Crystal record: Al3B5As8 (P3m1)

Al3B5As8 was built from Al3B5N8 (P3m1; itself made from BN by substitution) by replacing N by As.

We optimised the atoms and lattice with plane-wave PBE+D3(BJ) in our DFT code, keeping the symmetry.

Computing times, on virtual CPUs of a shared Intel Xeon (Granite Rapids) server
Method | k-points | One run
PBE+D3(BJ) (our DFT code) | 10×10×1 | 71 s on 1 CPU
r2SCAN+D3(BJ) (VASP) | 10×10×1 | not given
One run is the wall time to compute the 16-atom cell from scratch, at fixed geometry with those k-points, plus any analysis of its bands, orbitals and charges, which differs between methods.

An atom moved by 1.5 Å as the cell relaxed, so its bonds may not be those that it was built with. The cell's proportions changed by 32% as it relaxed. A machine-learned potential finds that this structure, once disturbed, distorts and gains at least 148 meV per atom. The density of states is a broadened average over interpolated bands, and can be 20% or more from the value at the Fermi level itself.

data_Al3B5As8
_symmetry_space_group_name_H-M 'P3m1'
_symmetry_Int_Tables_number 156
_cell_length_a 3.4
_cell_length_b 3.4
_cell_length_c 26.229
_cell_angle_alpha 90
_cell_angle_beta 90
_cell_angle_gamma 120
loop_
_atom_site_label
_atom_site_fract_x
_atom_site_fract_y
_atom_site_fract_z
B1 0 0 0.089
B2 0 0 0.4124
B3 0 0 0.3458
B4 0 0 0.5613
B5 0 0 0.9487
As1 0.6667 0.3333 0.0702
As2 0.3333 0.6667 0.2277
As3 0.6667 0.3333 0.3206
As4 0.3333 0.6667 0.4411
As5 0.6667 0.3333 0.538
As6 0.3333 0.6667 0.6968
As7 0.6667 0.3333 0.8244
As8 0.3333 0.6667 0.9505
Al1 0 0 0.1701
Al2 0 0 0.6405
Al3 0 0 0.7629

Method | Formation energy (eV/atom) | Volume per atom (Å³) | Density of states within 0.4 eV of E_F (states/eV per atom)
PBE+D3(BJ) | 0.223 | 16.41 | 0.31

It has no band gap in PBE+D3(BJ), and the states at the Fermi level are mainly As p.

In PBE+D3(BJ) it is unstable against its elements.